Relaxed structures: HgZn3S2Se2

The amount of Al in HgZn3S2Se2 was varied, by putting it in place of one Zn atom (next to 2 S and 2 Se) in cells of 32 and 16 atoms. In each cell the atoms and the lattice relaxed.

HgZn3S2Se2 (Cm), relaxed in PBE (VASP):
{"group": "Cm", "cell": {"a": 13.371, "b": 4.042, "c": 7.032, "beta": 99.67}, "sites": [["Hg", "2a", 0.0036, 0.5, 0.5062], ["S", "2a", 0.0723, 0, 0.7152], ["S", "2a", 0.3141, 0.5, 0.935], ["Se", "2a", 0.0631, 0.5, 0.1657], ["Se", "2a", 0.3006, 0, 0.4366], ["Zn", "2a", 0.2505, 0, 0.7674], ["Zn", "2a", 0.2516, 0.5, 0.2344], ["Zn", "2a", 0.4941, 0.5, 0.9895]]}

Al substituting for Zn (next to 2 S and 2 Se) in HgZn3S2Se2 (Cm), 8.33% Al, relaxed in PBE (VASP):
32
Lattice="6.7081 -6.0743 0.0263 5.525 2.0353 7.0119 -7.8883 -2.0112 6.9318" pbc="T T T"
Al 0.013 0.002 0.081
Zn 3.043 -2.056 1.66
S 5.435 -6.077 1.97
Hg 6.081 -3.992 3.481
Hg -0.603 -2.089 3.48
Se 2.06 -6.048 3.931
Se 8.73 -4.036 3.984
Se 2.044 -1.994 3.97
Zn -4.282 -2.01 5.286
Zn 2.448 -4.028 5.36
Zn 2.417 0.032 5.372
Se -1.857 -2.019 5.828
Se 4.882 -4.023 5.854
Se 4.9 0.048 5.865
Zn -1.129 0.012 7.037
Zn -1.125 -4.033 7.062
Zn 5.594 -2.022 7.113
S 1.217 -4.023 7.424
S -5.576 -2.006 7.388
S 1.222 0.012 7.442
S 7.94 -2.018 7.474
Zn 1.862 -6.014 8.61
Zn 8.601 -4.049 8.62
Zn 1.892 -2.012 8.605
S 4.179 -6.08 8.943
S -2.528 -4.02 8.925
S 4.207 -2.015 8.983
Hg 4.958 -4.08 10.37
Hg -1.761 -2.004 10.363
Se 0.864 -2.017 10.93
Zn 1.245 -4.045 12.33
Se 3.726 -4.062 12.816

Al substituting for Zn (next to 2 S and 2 Se) in HgZn3S2Se2 (Cm), 16.7% Al, relaxed in PBE (VASP):
16
Lattice="-6.7012 2.0213 -0.0531 0.0045 8.0996 -0.0162 1.1704 4.0645 -7.0571" pbc="T T T"
Al -5.528 6.089 -7.022
Zn -5.469 10.129 -6.989
S -3.127 10.134 -6.651
S -3.225 6.082 -6.646
Zn -2.474 12.127 -5.464
Zn -2.501 8.137 -5.441
S -0.12 4.072 -5.114
S -0.187 8.111 -5.104
Hg -6.061 12.119 -3.65
Hg 0.577 6.156 -3.615
Se -3.393 4.051 -3.087
Se -3.492 8.088 -3.111
Zn -3.108 2.005 -1.697
Zn -3.092 6.086 -1.677
Se -0.616 6.101 -1.164
Se -0.641 1.992 -1.147
